NaMgBiI6 (P312)

NaMgBiI6 was derived from KMgBiI6 (P312) by replacing K by Na.

How was it computed?
Structure relaxed by PBEsol in the program VASP. Relaxed separately: the hybrid HSE06 (VASP) and the machine-learned potential MACE-MPA-0.

Computing times, on virtual CPUs of a shared Intel Xeon server
Method | k-points | One run
PBEsol (VASP) | 4×4×3 | 82 s on 1 CPU
r2SCAN (VASP) | 4×4×3 | 3.6 min on 1 CPU
HSE06 (VASP) | 2×2×2 | 1.7 min on 6 CPUs
MACE-MPA-0 | n/a | under 1 s on 1 CPU
One run is the wall time to compute the 9-atom cell from scratch, at fixed geometry with those k-points, plus any analysis of its bands, orbitals and charges, which differs between methods. Semilocal runs correct the energies, forces and stresses of HSE06 (VASP) for a coarse k-mesh, and a single run's time leaves them out.

Spin-orbit coupling is left out of the properties listed below, though the crystal holds Bi and I. The formation energy's elemental references include the I2 molecule. The HSE06 k-mesh is coarse, which can put its gap about 0.05 eV off.

Where are the atoms?
The crystal is trigonal (P312). Its primitive cell in fractional coordinates:
a, b, c = 7.545, 7.545, 7.041 Å; α, β, γ = 90°, 90°, 120°
Mg 0.6667 0.3333 0.5
Na 0 0 0
I 0.3627 0.017 0.2555
I 0.983 0.3458 0.2555
I 0.6542 0.6373 0.2555
I 0.983 0.6373 0.7445
I 0.6542 0.017 0.7445
I 0.3627 0.3458 0.7445
Bi 0.3333 0.6667 0.5

Na has 6 I at 3.22 Å; Mg has 6 I at 2.91 Å; Bi has 6 I at 3.07 Å.

What does the calculation predict?
Property | PBEsol | HSE06 | MACE-MPA-0
Band gap (eV) | 2.58 | 3.47 | n/a
Formation energy (eV/atom) | −1.016 | −0.997 | −0.991
Volume per atom (Å³) | 38.57 | 40.43 | 41.84
Bulk modulus (GPa) | 15 | n/a | 12
Harmonic-mean hole mass (m_e) | n/a | 1.36 | n/a
Mean electronic permittivity | 5.17 | n/a | n/a

In PBEsol the gap is indirect; the valence edge is mainly I p; the conduction edge is mainly Bi p and I p.

What is known of its stability?
At 0 K, PBEsol finds a vibration that is very soft or unstable, though PBEsol in the program GPAW finds no imaginary vibration at the zone centre.